Relaxed structures from a DFT study of S on Te's site in GeTe (R3m)

They can include metastable forms and reference structures, such as a clean host or a free molecule. Learned potentials proposed many of the starting structures, and made any amorphous part.

A periodic cell (Ge25STe24), relaxed in r2SCAN+rVV10:
50
Lattice="0 0 -10.8076 10.4285 6.0209 -3.6025 0 -12.0418 -3.6025" pbc="T T T"
Ge 8.498 -4.907 -14.421
Ge 10.412 -1.192 -14.432
Te 0.015 -9.615 -12.967
Te 2.109 -6.017 -12.974
Te 4.169 -2.39 -12.984
Te 8.363 -2.401 -12.957
Te 8.355 4.823 -12.96
Te 4.176 -9.629 -12.949
Te 6.314 -6.008 -12.947
Te 6.274 1.22 -12.949
Ge 4.141 -7.239 -10.865
Ge 2.071 -3.643 -10.859
Ge 4.163 0.017 -10.871
Ge 8.323 0.009 -10.871
Ge 8.3 -7.244 -10.841
Ge 6.264 -3.64 -10.836
Ge 10.396 -3.578 -10.846
Ge 6.239 3.603 -10.844
Ge 10.426 3.793 -10.816
Te 2.089 -8.447 -9.353
Te 6.285 -8.41 -9.361
Te 2.108 -1.201 -9.365
Te 6.275 -1.182 -9.367
Te 0.024 -4.79 -9.343
Te 4.189 -4.817 -9.345
Te 8.348 -4.804 -9.319
Te 8.379 2.453 -9.338
Ge 2.081 -6.046 -7.285
Ge 6.252 -6.019 -7.258
Ge 8.312 -2.416 -7.256
Ge 1.901 1.098 -7.252
Ge 6.236 1.182 -7.26
Ge 4.175 -2.434 -7.231
Ge 10.407 1.229 -7.236
S 0.019 0.009 -6.071
Te 0.015 -7.231 -5.777
Te 2.103 -3.595 -5.754
Te 4.161 0.009 -5.754
Te 2.096 -10.83 -5.744
Te 4.19 -7.218 -5.744
Te 6.295 -3.607 -5.736
Te 8.355 0.013 -5.745
Ge 2.094 -8.449 -3.67
Ge 4.166 -4.838 -3.672
Ge 6.229 -1.196 -3.683
Ge 8.344 2.401 -3.66
Ge 2.095 -1.241 -3.647
Ge 4.133 2.385 -3.644
Ge 10.418 6.014 -3.642
Te 0.011 -2.403 -2.118

A periodic cell (Ge25STe24, charge -2), relaxed in r2SCAN+rVV10:
50
Lattice="0 0 -10.8076 10.4285 6.0209 -3.6025 0 -12.0418 -3.6025" pbc="T T T"
Ge 8.592 -4.993 -14.322
Te 2.091 -6.03 -12.972
Te 4.137 -2.39 -12.988
Te 0.005 -9.653 -12.937
Te 4.055 -9.698 -12.853
Te 6.236 -6.052 -12.918
Te 8.349 -2.441 -12.94
Te 6.231 1.21 -12.931
Te 10.422 1.223 -12.946
Te 8.288 4.784 -12.887
Ge 2.069 -10.845 -11.003
Ge 8.457 -7.156 -11.045
Ge 4.231 -7.223 -10.894
Ge 2.083 -3.602 -10.874
Ge 6.308 -3.629 -10.861
Ge 4.162 0.033 -10.911
Ge 8.345 0.011 -10.893
Ge 6.269 3.616 -10.947
Ge 0.02 -7.209 -10.839
Ge 10.403 3.924 -10.722
Te 6.253 -1.192 -9.364
Te 10.427 -1.241 -9.385
Te 2.064 -8.471 -9.331
Te 4.162 -4.83 -9.343
Te 8.328 -4.85 -9.325
Te 2.075 -1.188 -9.334
Te 8.305 2.406 -9.311
S 10.136 5.852 -9.204
Ge 0.035 -9.622 -7.29
Ge 2.104 -6.024 -7.304
Ge 6.295 -6.042 -7.297
Ge 8.348 -2.425 -7.27
Ge 6.298 1.254 -7.297
Ge 4.197 -2.402 -7.238
Te 4.159 -7.25 -5.725
Te 2.06 -3.586 -5.737
Te 6.273 -3.628 -5.736
Te 4.127 0.002 -5.73
Te 8.332 -0.004 -5.745
Te 6.24 3.604 -5.697
Te 10.39 3.622 -5.724
Ge 4.25 2.451 -3.769
Ge 2.106 -8.456 -3.71
Ge 0.014 -4.757 -3.658
Ge 4.179 -4.82 -3.695
Ge 2.115 -1.171 -3.694
Ge 6.263 -1.184 -3.704
Ge 8.348 2.449 -3.699
Te 2.077 1.199 -2.091
Ge 0.078 0.046 -0.123

A periodic cell (Ge25STe24, charge -1, atomic moments summing to 0.5 μB), relaxed in r2SCAN+rVV10:
50
Lattice="0 0 -10.8076 10.4285 6.0209 -3.6025 0 -12.0418 -3.6025" pbc="T T T"
Te 8.305 -7.244 -16.509
Ge 8.502 -5.004 -14.311
Te 0.006 -9.643 -12.962
Te 2.089 -6.018 -12.974
Te 4.147 -2.387 -12.99
Te 6.259 1.21 -12.957
Te 6.236 -6.051 -12.943
Te 8.36 -2.437 -12.94
Ge 2.082 -3.624 -10.862
Ge 4.141 0.011 -10.873
Ge 8.335 -0.014 -10.892
Ge 6.294 3.633 -10.948
Ge -0.001 -7.218 -10.838
Ge 4.196 -7.236 -10.845
Ge 6.287 -3.623 -10.85
Ge 10.346 3.846 -10.709
Te 2.083 -8.449 -9.351
Te 8.352 -4.82 -9.356
Te 2.08 -1.2 -9.358
Te 6.258 -1.198 -9.371
Te 0.003 -4.805 -9.35
Te 4.174 -4.817 -9.344
Te 4.09 2.361 -9.255
Te 8.303 2.41 -9.34
S 10.146 5.857 -9.307
Ge 2.178 1.254 -7.398
Ge 8.474 4.893 -7.447
Ge 0.017 -9.624 -7.267
Ge 2.097 -6.005 -7.28
Ge 6.274 -6.032 -7.273
Ge 8.333 -2.412 -7.259
Ge 4.177 -2.413 -7.239
Ge 6.262 1.229 -7.242
Te 0.006 -7.254 -5.782
Te 2.084 -10.835 -5.719
Te 4.177 -7.225 -5.749
Te 2.071 -3.581 -5.736
Te 6.267 -3.617 -5.747
Te 4.153 0.004 -5.746
Te 8.343 0.004 -5.742
Te 6.265 3.617 -5.73
Ge 2.081 -8.459 -3.665
Ge 4.154 -4.815 -3.689
Ge 2.099 -1.19 -3.664
Ge 6.274 -1.205 -3.678
Ge 4.239 2.447 -3.736
Ge 8.344 2.43 -3.671
Ge 0.004 -4.784 -3.647
Te 0 -2.398 -2.151
Ge 0.056 0.03 -0.111

A periodic cell (Ge25STe24, charge -1, atomic moments summing to 0.5 μB), relaxed in r2SCAN+rVV10:
50
Lattice="0 0 -10.8076 10.4285 6.0209 -3.6025 0 -12.0418 -3.6025" pbc="T T T"
Te 8.321 -7.236 -16.513
Ge 6.277 -8.416 -14.529
Ge 8.534 -4.991 -14.336
Te 0.021 -9.639 -12.963
Te 2.114 -6.006 -12.981
Te 6.269 -6.041 -12.951
Te 4.166 -2.381 -12.999
Te 6.282 1.22 -12.955
Te 8.389 -2.425 -12.948
Ge 8.434 -7.17 -10.997
Ge 4.21 -7.225 -10.866
Ge 2.091 -3.621 -10.867
Ge 6.3 -3.616 -10.856
Ge 4.157 0.025 -10.879
Ge 8.348 -0.001 -10.893
Ge 0.015 -7.212 -10.845
Ge 10.373 3.869 -10.729
Te 2.108 -8.433 -9.354
Te 0.025 -4.799 -9.36
Te 4.199 -4.806 -9.354
Te 8.373 -4.805 -9.352
Te 2.098 -1.187 -9.36
Te 6.284 -1.186 -9.372
S 10.221 5.902 -9.386
Te 8.331 2.429 -9.346
Te 4.101 2.364 -9.25
Ge 2.149 1.24 -7.382
Ge 0.028 -9.617 -7.286
Ge 2.109 -6.006 -7.282
Ge 6.288 -6.025 -7.289
Ge 8.339 -2.405 -7.261
Ge 6.28 1.233 -7.261
Ge 4.191 -2.406 -7.244
Te 0.029 -7.245 -5.791
Te 6.289 -3.607 -5.755
Te 4.182 0.018 -5.753
Te 6.308 3.64 -5.756
Te 4.199 -7.218 -5.747
Te 2.097 -3.572 -5.743
Te 8.366 0.018 -5.75
Ge 2.103 -8.458 -3.675
Ge 0.014 -4.776 -3.653
Ge 4.17 -4.816 -3.694
Ge 2.113 -1.194 -3.683
Ge 6.283 -1.198 -3.681
Ge 4.207 2.424 -3.699
Ge 8.36 2.431 -3.683
Te 0.023 -2.391 -2.148
Te 2.114 1.216 -2.131
Ge 0.022 0.008 -0.077

A periodic cell (Ge25STe24, charge -1, atomic moments summing to 0.5 μB), relaxed in r2SCAN+rVV10:
50
Lattice="0 0 -10.8076 10.4285 6.0209 -3.6025 0 -12.0418 -3.6025" pbc="T T T"
Ge 10.411 -1.296 -14.484
Ge 8.546 -5.015 -14.232
Te 0.002 -9.64 -12.96
Te 2.095 -6.036 -12.973
Te 4.162 -2.409 -12.994
Te 8.352 -2.419 -12.955
Te 6.255 1.198 -12.962
Te 6.249 -6.073 -12.931
Te 8.305 4.793 -12.924
S 10.18 -5.984 -12.754
Ge 10.392 -3.854 -11.031
Ge 4.178 -7.304 -10.86
Ge 2.062 -3.659 -10.861
Ge 6.243 -3.701 -10.854
Ge 8.331 -0.081 -10.874
Ge 4.147 -0.025 -10.918
Ge 6.227 3.548 -10.922
Ge 10.398 3.553 -10.886
Te 2.058 -8.476 -9.36
Te 8.328 -4.859 -9.351
Te 10.418 -1.272 -9.384
Te 2.084 -1.192 -9.375
Te 6.245 -1.216 -9.37
Te 8.343 2.402 -9.384
Te 0.004 -4.761 -9.306
Te 4.169 -4.838 -9.347
Te 4.08 2.345 -9.264
Ge 2.092 1.172 -7.388
Ge 8.484 4.859 -7.445
Ge 2.047 -6.108 -7.263
Ge 6.241 -6.102 -7.308
Ge 4.181 -2.476 -7.266
Ge 8.319 -2.447 -7.276
Ge 10.427 1.121 -7.323
Ge 6.232 1.163 -7.258
Te 2.082 -3.632 -5.758
Te 6.257 -3.629 -5.754
Te 4.154 -0.003 -5.78
Te 8.348 -0.01 -5.764
Te 4.172 -7.253 -5.74
Te 6.269 3.6 -5.738
Ge 2.064 -8.5 -3.697
Ge 4.176 -4.89 -3.689
Ge 2.077 -1.265 -3.673
Ge 6.241 -1.266 -3.711
Ge 4.205 2.378 -3.727
Ge 8.315 2.412 -3.687
Ge 10.413 5.952 -3.7
Te 0.009 -2.43 -2.163
Te 2.081 1.18 -2.166

A periodic cell (Ge50STe49), relaxed in r2SCAN+rVV10:
100
Lattice="10.4285 -6.0209 -7.205 0 12.0418 -7.205 10.4285 6.0209 7.205" pbc="T T T"
Ge 10.431 3.747 -10.796
Ge 8.526 7.072 -10.829
Ge 12.33 7.068 -10.825
S 10.429 6.037 -9.644
Te 10.43 -1.132 -9.367
Te 8.36 2.513 -9.352
Te 12.493 2.516 -9.354
Te 6.307 6.076 -9.369
Te 14.545 6.074 -9.364
Te 4.179 9.684 -9.371
Te 8.366 9.653 -9.359
Te 12.485 9.655 -9.356
Te 16.677 9.682 -9.374
Ge 8.337 11.954 -7.268
Ge 12.531 11.955 -7.271
Ge 10.437 1.16 -7.231
Ge 8.355 4.787 -7.237
Ge 12.507 4.792 -7.242
Ge 6.267 8.376 -7.225
Ge 10.432 8.385 -7.193
Ge 14.603 8.374 -7.226
Ge 4.189 11.997 -7.236
Ge 16.676 11.993 -7.239
Te 10.426 -3.557 -5.77
Te 8.345 0.056 -5.765
Te 12.514 0.053 -5.761
Te 6.296 3.69 -5.775
Te 14.557 3.693 -5.779
Te 4.172 7.29 -5.759
Te 16.684 7.287 -5.759
Te 10.429 10.844 -5.805
Te 2.084 10.887 -5.776
Te 6.257 10.891 -5.762
Te 14.594 10.891 -5.765
Te 18.771 10.889 -5.779
Te 10.426 3.673 -5.747
Te 8.326 7.293 -5.727
Te 12.53 7.296 -5.722
Ge 6.288 -1.276 -3.624
Ge 10.433 -1.263 -3.619
Ge 14.582 -1.281 -3.621
Ge 4.166 2.358 -3.632
Ge 8.351 2.358 -3.633
Ge 12.521 2.358 -3.632
Ge 16.698 2.36 -3.633
Ge 2.086 5.996 -3.63
Ge 6.274 5.974 -3.627
Ge 10.433 5.973 -3.623
Ge 14.598 5.972 -3.624
Ge 18.787 5.991 -3.63
Ge 4.167 9.596 -3.613
Ge 8.342 9.577 -3.616
Ge 12.527 9.582 -3.613
Ge 16.7 9.597 -3.617
Ge 6.23 13.18 -3.622
Ge 10.434 13.208 -3.606
Ge 14.637 13.183 -3.624
Te 2.084 1.256 -2.172
Te 6.251 1.262 -2.159
Te 10.429 1.26 -2.156
Te 14.604 1.261 -2.16
Te 18.772 1.253 -2.172
Te 4.164 4.879 -2.156
Te 16.694 4.881 -2.157
Te 8.33 12.104 -2.152
Te 10.43 15.709 -2.18
Te 8.34 4.873 -2.148
Te 12.517 4.874 -2.147
Te 6.25 8.49 -2.144
Te 10.431 8.485 -2.144
Te 14.606 8.489 -2.148
Te 12.525 12.108 -2.149
Ge 10.435 3.541 -0.026
Ge 2.108 3.554 -0.039
Ge 6.258 3.556 -0.028
Ge 14.613 3.553 -0.028
Ge 18.764 3.555 -0.038
Ge 4.158 7.18 -0.039
Ge 8.342 7.177 -0.025
Ge 12.532 7.177 -0.021
Ge 16.711 7.179 -0.038
Ge 6.246 10.804 -0.038
Ge 10.433 10.812 -0.013
Ge 14.621 10.806 -0.039
Ge 8.343 14.384 -0.036
Ge 12.525 14.384 -0.032
Ge 10.435 18.014 -0.038
Te 8.335 2.439 1.434
Te 12.521 2.441 1.436
Te 6.237 6.085 1.441
Te 10.428 6.082 1.447
Te 14.619 6.083 1.441
Te 8.328 9.709 1.446
Te 12.528 9.711 1.446
Te 10.428 13.322 1.449
Te 4.16 2.455 1.452
Te 16.702 2.45 1.452
Ge 8.337 4.749 3.545
Ge 12.535 4.753 3.546
Ge 10.436 8.385 3.56

A periodic cell (Ge50STe49, charge -1, atomic moments summing to 0.5 μB), relaxed in r2SCAN+rVV10:
100
Lattice="10.4285 -6.0209 -7.205 0 12.0418 -7.205 10.4285 6.0209 7.205" pbc="T T T"
Ge 12.513 7.167 -10.944
Ge 10.375 3.833 -10.677
Ge 8.557 6.98 -10.686
Te 10.425 -1.134 -9.37
Te 14.57 6.1 -9.399
Te 8.368 9.644 -9.351
Te 12.502 9.643 -9.369
Te 4.181 9.682 -9.364
Te 16.69 9.679 -9.37
Te 8.326 2.47 -9.342
Te 12.49 2.518 -9.347
S 10.165 5.885 -9.294
Te 6.249 6.06 -9.344
Ge 8.463 4.845 -7.385
Ge 12.537 4.795 -7.26
Ge 8.343 11.956 -7.275
Ge 12.539 11.976 -7.261
Ge 6.28 1.191 -7.202
Ge 10.444 1.166 -7.235
Ge 4.221 4.755 -7.203
Ge 6.273 8.37 -7.233
Ge 10.442 8.377 -7.22
Ge 14.6 8.373 -7.231
Ge 16.707 11.993 -7.211
Te 10.419 -3.565 -5.763
Te 8.35 0.054 -5.758
Te 12.513 0.052 -5.768
Te 10.438 3.693 -5.794
Te 14.586 3.687 -5.779
Te 4.173 7.284 -5.758
Te 8.345 7.279 -5.751
Te 16.684 7.29 -5.765
Te 10.43 10.843 -5.809
Te 2.093 10.895 -5.765
Te 6.259 10.887 -5.776
Te 14.601 10.893 -5.757
Te 18.791 10.887 -5.754
Te 6.293 3.684 -5.738
Te 12.53 7.284 -5.726
Ge 4.235 2.39 -3.684
Ge 8.351 2.362 -3.657
Ge 6.274 5.948 -3.653
Ge 6.296 -1.276 -3.619
Ge 10.441 -1.278 -3.624
Ge 14.6 -1.269 -3.616
Ge 12.535 2.353 -3.644
Ge 16.711 2.371 -3.636
Ge 2.093 5.995 -3.627
Ge 10.408 5.954 -3.637
Ge 14.59 5.966 -3.635
Ge 18.79 5.978 -3.648
Ge 4.162 9.601 -3.619
Ge 8.347 9.589 -3.623
Ge 12.521 9.578 -3.614
Ge 16.679 9.584 -3.609
Ge 6.272 13.188 -3.63
Ge 10.449 13.216 -3.621
Ge 14.626 13.191 -3.641
Te 2.109 1.266 -2.16
Te 6.263 1.268 -2.158
Te 10.438 1.256 -2.17
Te 14.611 1.261 -2.159
Te 18.776 1.255 -2.163
Te 4.176 4.873 -2.152
Te 12.508 4.87 -2.164
Te 16.693 4.875 -2.161
Te 6.253 8.493 -2.16
Te 10.426 8.47 -2.15
Te 12.52 12.102 -2.155
Te 10.432 15.712 -2.178
Te 8.312 4.85 -2.135
Te 14.59 8.475 -2.141
Te 8.349 12.099 -2.148
Ge 6.222 3.54 -0.061
Ge 4.178 -0.036 -0.043
Ge 2.105 3.529 -0.031
Ge 10.428 3.539 -0.032
Ge 14.627 3.559 -0.031
Ge 18.772 3.559 -0.039
Ge 4.162 7.183 -0.048
Ge 8.33 7.163 -0.021
Ge 12.528 7.176 -0.014
Ge 6.281 10.797 -0.047
Ge 10.444 10.825 -0.013
Ge 8.356 14.401 -0.018
Ge 12.532 14.393 -0.025
Ge 10.455 18.029 -0.034
Te 8.318 2.447 1.413
Te 12.517 2.444 1.438
Te 6.229 6.062 1.436
Te 10.421 6.072 1.446
Te 8.331 9.695 1.44
Te 16.698 2.455 1.455
Te 14.606 6.075 1.452
Te 12.507 9.702 1.46
Te 10.434 13.319 1.457
Te 4.08 2.395 1.557
Ge 8.345 4.76 3.547
Ge 12.543 4.779 3.564
Ge 10.463 8.377 3.579

A periodic cell (Ge50STe49), relaxed in r2SCAN+rVV10:
100
Lattice="10.4285 -6.0209 -7.205 0 12.0418 -7.205 10.4285 6.0209 7.205" pbc="T T T"
Ge 10.43 3.778 -10.825
Ge 8.536 7.113 -10.814
Ge 12.328 7.117 -10.81
S 10.431 6.016 -9.654
Te 10.43 -1.199 -9.375
Te 8.366 2.449 -9.373
Te 12.498 2.453 -9.372
Te 6.311 6.02 -9.367
Te 14.55 6.02 -9.371
Te 4.184 9.632 -9.376
Te 8.378 9.598 -9.368
Te 12.489 9.597 -9.369
Te 16.678 9.632 -9.372
Ge 10.428 1.213 -7.228
Ge 8.348 4.816 -7.225
Ge 12.515 4.82 -7.225
Ge 6.267 8.433 -7.223
Ge 10.431 8.432 -7.227
Ge 14.59 8.43 -7.225
Te 10.436 -3.598 -5.776
Te 8.346 0.001 -5.764
Te 12.513 0.003 -5.767
Te 6.292 3.636 -5.787
Te 14.569 3.632 -5.786
Te 4.175 7.229 -5.769
Te 16.688 7.233 -5.77
Te 2.091 10.844 -5.776
Te 6.261 10.842 -5.77
Te 10.43 10.801 -5.785
Te 14.606 10.84 -5.769
Te 18.768 10.838 -5.778
Te 10.434 3.604 -5.745
Te 8.336 7.235 -5.738
Te 12.523 7.233 -5.742
Ge 6.287 -1.229 -3.617
Ge 10.433 -1.209 -3.604
Ge 14.575 -1.225 -3.621
Ge 4.166 2.406 -3.617
Ge 8.351 2.419 -3.62
Ge 12.506 2.416 -3.619
Ge 16.699 2.405 -3.618
Ge 2.08 6.045 -3.62
Ge 6.261 6.031 -3.616
Ge 10.434 6.021 -3.611
Ge 14.6 6.034 -3.621
Ge 18.779 6.046 -3.621
Ge 4.17 9.646 -3.612
Ge 8.338 9.635 -3.619
Ge 12.518 9.628 -3.621
Ge 16.695 9.646 -3.609
Ge 6.226 13.246 -3.619
Ge 14.635 13.249 -3.62
Ge 10.432 13.269 -3.614
Te 2.087 1.202 -2.174
Te 6.263 1.195 -2.167
Te 10.429 1.206 -2.155
Te 14.601 1.2 -2.167
Te 18.779 1.203 -2.175
Te 4.164 4.824 -2.166
Te 8.344 4.826 -2.154
Te 12.523 4.82 -2.154
Te 16.695 4.824 -2.163
Te 6.259 8.432 -2.157
Te 10.426 8.435 -2.157
Te 14.605 8.436 -2.158
Te 8.338 12.058 -2.163
Te 12.527 12.052 -2.163
Te 10.429 15.666 -2.17
Ge 4.186 0.013 -0.027
Ge 8.336 -0.024 -0.046
Ge 12.525 -0.025 -0.047
Ge 16.679 0.018 -0.027
Ge 2.108 3.623 -0.029
Ge 6.25 3.604 -0.018
Ge 10.431 3.604 -0.019
Ge 14.612 3.604 -0.015
Ge 18.757 3.618 -0.027
Ge 4.154 7.227 -0.035
Ge 8.337 7.234 -0.013
Ge 12.524 7.233 -0.016
Ge 16.708 7.231 -0.036
Ge 6.244 10.859 -0.04
Ge 10.429 10.858 -0.016
Ge 14.617 10.858 -0.038
Ge 8.347 14.436 -0.031
Ge 12.516 14.437 -0.034
Te 4.163 2.4 1.449
Te 8.339 2.392 1.436
Te 12.524 2.391 1.434
Te 16.699 2.406 1.449
Te 6.245 6.025 1.44
Te 10.431 6.024 1.437
Te 14.62 6.026 1.44
Te 8.333 9.654 1.436
Te 12.528 9.654 1.436
Te 10.433 13.274 1.451
Ge 8.329 4.813 3.565
Ge 12.53 4.81 3.564
Ge 10.431 8.438 3.56
Ge 10.427 6.031 7.179

A periodic cell (Ge25STe24), relaxed in r2SCAN+rVV10:
50
Lattice="0 0 -10.8076 10.4285 6.0209 -3.6025 0 -12.0418 -3.6025" pbc="T T T"
Te 10.409 -3.648 -16.592
Ge 10.402 -1.224 -14.454
Ge 8.479 -5.032 -14.273
Te 2.079 -6.054 -12.983
Te 6.232 -6.069 -12.968
Te 4.14 -2.434 -12.997
Te 6.244 1.165 -12.976
Te 10.421 1.182 -12.952
S 10.142 -6.179 -12.874
Te 8.341 -2.454 -12.948
Te 8.318 4.775 -12.931
Ge 6.38 3.646 -10.984
Ge 2.071 -3.678 -10.881
Ge 6.254 -3.657 -10.864
Ge 10.396 -3.696 -10.872
Ge 4.122 -0.062 -10.869
Ge 8.338 -0.079 -10.915
Ge 4.172 -7.278 -10.826
Ge 10.35 3.789 -10.692
Te 2.077 -8.473 -9.388
Te 8.33 -4.854 -9.378
Te 4.161 -4.85 -9.353
Te 10.415 -1.28 -9.405
Te 2.075 -1.243 -9.389
Te 6.249 -1.238 -9.383
Te 8.329 2.381 -9.378
Te 4.116 2.346 -9.309
Ge 2.286 1.286 -7.465
Ge 8.49 4.868 -7.476
Ge 2.06 -6.051 -7.295
Ge 4.178 -2.467 -7.267
Ge 8.31 -2.436 -7.288
Ge 6.228 -6.078 -7.245
Ge 6.254 1.173 -7.229
Te 4.153 -7.257 -5.768
Te 2.069 -3.629 -5.756
Te 6.257 -3.644 -5.757
Te 4.164 -0.021 -5.796
Te 8.343 -0.033 -5.755
Te 10.424 3.571 -5.789
Te 6.255 3.578 -5.738
Ge 4.249 2.421 -3.754
Ge 2.031 -8.494 -3.659
Ge 0.003 -4.854 -3.673
Ge 4.13 -4.849 -3.708
Ge 6.254 -1.265 -3.697
Ge 2.064 -1.255 -3.649
Ge 8.31 2.365 -3.639
Te 2.066 1.162 -2.144
Ge 0.092 0.022 -0.141

A periodic cell (Ge25STe24), relaxed in HSE06:
50
Lattice="0 0 -10.8076 10.4285 6.0209 -3.6025 0 -12.0418 -3.6025" pbc="T T T"
Te 8.351 -7.219 -16.568
Ge 6.238 -8.438 -14.443
Ge 8.494 -4.907 -14.415
Ge 10.412 -1.192 -14.43
Te 0.016 -9.618 -12.973
Te 2.109 -6.014 -12.978
Te 6.311 -6.011 -12.95
Te 4.169 -2.389 -12.986
Te 8.366 -2.4 -12.961
Te 6.271 1.217 -12.954
Ge 4.142 -7.236 -10.859
Ge 2.07 -3.641 -10.854
Ge 4.163 0.018 -10.869
Ge 8.324 0.009 -10.868
Ge 8.303 -7.246 -10.837
Ge 6.263 -3.642 -10.833
Ge 10.398 -3.578 -10.844
Ge 10.427 3.793 -10.81
Te 2.088 -8.445 -9.36
Te 2.111 -1.201 -9.371
Te 6.275 -1.182 -9.376
Te 0.024 -4.792 -9.348
Te 4.186 -4.814 -9.348
Te 8.348 -4.801 -9.324
Te 4.176 2.41 -9.35
Te 8.375 2.452 -9.346
Ge 2.08 -6.046 -7.28
Ge 6.249 -6.018 -7.254
Ge 6.237 1.181 -7.256
Ge 4.175 -2.43 -7.226
Ge 8.312 -2.41 -7.25
Ge 1.903 1.096 -7.246
Ge 10.404 1.225 -7.231
S 0.017 0.01 -6.075
Te 2.096 -10.83 -5.752
Te 0.014 -7.234 -5.781
Te 2.105 -3.597 -5.757
Te 4.162 0.01 -5.757
Te 6.286 3.63 -5.764
Te 4.189 -7.218 -5.747
Te 6.292 -3.606 -5.743
Te 8.351 0.015 -5.745
Ge 2.098 -8.447 -3.662
Ge 4.168 -4.835 -3.664
Ge 6.231 -1.198 -3.676
Ge 8.344 2.399 -3.653
Ge 2.098 -1.242 -3.642
Ge 4.135 2.388 -3.64
Ge 10.42 6.012 -3.641
Te 0.015 -2.407 -2.124

A periodic cell (Ge25STe24, charge -1, net moment 1 μB), relaxed in HSE06:
50
Lattice="0 0 -10.8076 10.4285 6.0209 -3.6025 0 -12.0418 -3.6025" pbc="T T T"
Ge 8.497 -5.014 -14.3
Te 0.001 -9.634 -12.974
Te 6.231 -6.05 -12.952
Te 2.095 -6.023 -12.977
Te 4.155 -2.387 -12.994
Te 6.266 1.212 -12.964
Te 4.081 -9.683 -12.856
Te 8.361 -2.432 -12.947
Te 8.309 4.795 -12.915
Ge 2.081 -3.625 -10.862
Ge 4.145 0.01 -10.865
Ge 8.335 -0.019 -10.889
Ge 6.285 3.629 -10.938
Ge 0.001 -7.218 -10.829
Ge 4.195 -7.239 -10.833
Ge 6.288 -3.618 -10.844
Ge 10.335 3.845 -10.699
Te 2.087 -8.445 -9.354
Te 0.003 -4.799 -9.357
Te 4.179 -4.816 -9.353
Te 8.348 -4.828 -9.366
Te 2.084 -1.198 -9.373
Te 6.263 -1.196 -9.374
Te 6.269 -8.419 -9.336
Te 8.304 2.402 -9.349
S 10.135 5.852 -9.304
Ge 2.17 1.254 -7.395
Ge 8.464 4.887 -7.446
Ge 0.014 -9.626 -7.257
Ge 2.094 -6 -7.274
Ge 6.273 -6.031 -7.264
Ge 8.333 -2.41 -7.262
Ge 4.178 -2.414 -7.229
Ge 6.26 1.232 -7.23
Te 0.009 -7.247 -5.792
Te 4.18 -7.221 -5.761
Te 6.276 -3.616 -5.753
Te 4.158 0.01 -5.755
Te 8.351 0.003 -5.752
Te 10.422 3.627 -5.763
Te 2.072 -3.582 -5.743
Ge 0.049 -12.01 -3.704
Ge 2.079 -8.461 -3.661
Ge 4.15 -4.812 -3.685
Ge 2.101 -1.196 -3.658
Ge 6.277 -1.205 -3.672
Ge 4.241 2.447 -3.725
Ge 8.341 2.426 -3.665
Ge 0.013 -4.786 -3.638
Te 2.096 1.208 -2.122

A periodic cell (Ge25STe24, charge -2), relaxed in HSE06:
50
Lattice="0 0 -10.8076 10.4285 6.0209 -3.6025 0 -12.0418 -3.6025" pbc="T T T"
Ge 8.578 -5.023 -14.315
Te 0.021 -9.642 -12.966
Te 2.104 -6.013 -12.989
Te 4.159 -2.38 -13
Te 6.253 1.215 -12.958
Te 6.231 -6.063 -12.937
Te 8.37 -2.436 -12.948
Te 8.285 4.784 -12.889
S 10.071 -6.226 -12.779
Ge 4.225 -7.226 -10.871
Ge 2.082 -3.606 -10.861
Ge 4.161 0.047 -10.905
Ge 8.341 -0.005 -10.878
Ge 6.24 3.602 -10.921
Ge 0.011 -7.222 -10.817
Ge 6.303 -3.628 -10.848
Ge 10.369 3.925 -10.715
Te 2.071 -8.467 -9.356
Te 0.013 -4.79 -9.362
Te 4.174 -4.816 -9.362
Te 8.341 -4.839 -9.361
Te 2.087 -1.179 -9.363
Te 6.272 -1.191 -9.387
Te 8.291 2.408 -9.333
Te 4.03 2.325 -9.224
Ge 2.044 1.177 -7.406
Ge 8.419 4.86 -7.442
Ge 0.045 -9.618 -7.277
Ge 2.108 -6.01 -7.279
Ge 6.296 -6.04 -7.287
Ge 8.346 -2.414 -7.259
Ge 6.288 1.254 -7.272
Ge 4.179 -2.4 -7.214
Te 0.018 -7.248 -5.794
Te 4.178 -7.234 -5.753
Te 6.286 -3.615 -5.76
Te 4.131 0.007 -5.753
Te 8.344 0.004 -5.759
Te 10.407 3.623 -5.757
Te 2.074 -3.574 -5.744
Te 6.226 3.595 -5.681
Ge 4.257 2.457 -3.764
Ge 2.122 -8.464 -3.696
Ge 4.167 -4.816 -3.674
Ge 2.123 -1.172 -3.677
Ge 6.278 -1.19 -3.677
Ge 8.347 2.451 -3.686
Ge 0.009 -4.769 -3.643
Te 2.084 1.204 -2.087
Ge 0.075 0.044 -0.12

A periodic cell (Ge25STe24), relaxed in DD-RSH-CAM:
50
Lattice="0 0 -10.8076 10.4285 6.0209 -3.6025 0 -12.0418 -3.6025" pbc="T T T"
Te 8.351 -7.219 -16.557
Ge 6.239 -8.438 -14.454
Ge 8.495 -4.907 -14.426
Ge 10.413 -1.192 -14.441
Te 0.015 -9.618 -12.962
Te 2.108 -6.015 -12.967
Te 4.168 -2.389 -12.975
Te 8.365 -2.401 -12.95
Te 6.31 -6.011 -12.939
Te 6.27 1.217 -12.943
Ge 4.143 -7.236 -10.87
Ge 2.071 -3.641 -10.865
Ge 10.399 -3.578 -10.855
Ge 4.164 0.019 -10.88
Ge 8.325 0.009 -10.879
Ge 8.303 -7.245 -10.848
Ge 6.264 -3.641 -10.844
Te 2.11 -1.201 -9.36
Te 6.274 -1.183 -9.365
Te 2.087 -8.446 -9.349
Te 0.023 -4.792 -9.337
Te 4.186 -4.815 -9.337
Te 8.348 -4.802 -9.313
Te 4.175 2.41 -9.339
Te 8.374 2.452 -9.335
Ge 2.081 -6.046 -7.291
Ge 6.25 -6.018 -7.265
Ge 8.313 -2.409 -7.261
Ge 1.904 1.097 -7.257
Ge 6.238 1.182 -7.267
Ge 4.176 -2.429 -7.237
Ge -0.001 -2.228 -7.219
Ge 10.405 1.226 -7.242
S 0.017 0.01 -6.064
Te 0.013 -7.234 -5.77
Te 6.285 3.63 -5.753
Te 2.095 -10.83 -5.741
Te 4.189 -7.219 -5.736
Te 2.104 -3.598 -5.746
Te 6.291 -3.606 -5.732
Te 4.161 0.009 -5.746
Te 8.351 0.014 -5.734
Ge 2.099 -8.447 -3.673
Ge 4.169 -4.835 -3.675
Ge 2.099 -1.242 -3.653
Ge 6.232 -1.198 -3.687
Ge 4.136 2.388 -3.651
Ge 8.344 2.399 -3.664
Ge 10.421 6.013 -3.652
Te 0.015 -2.407 -2.113
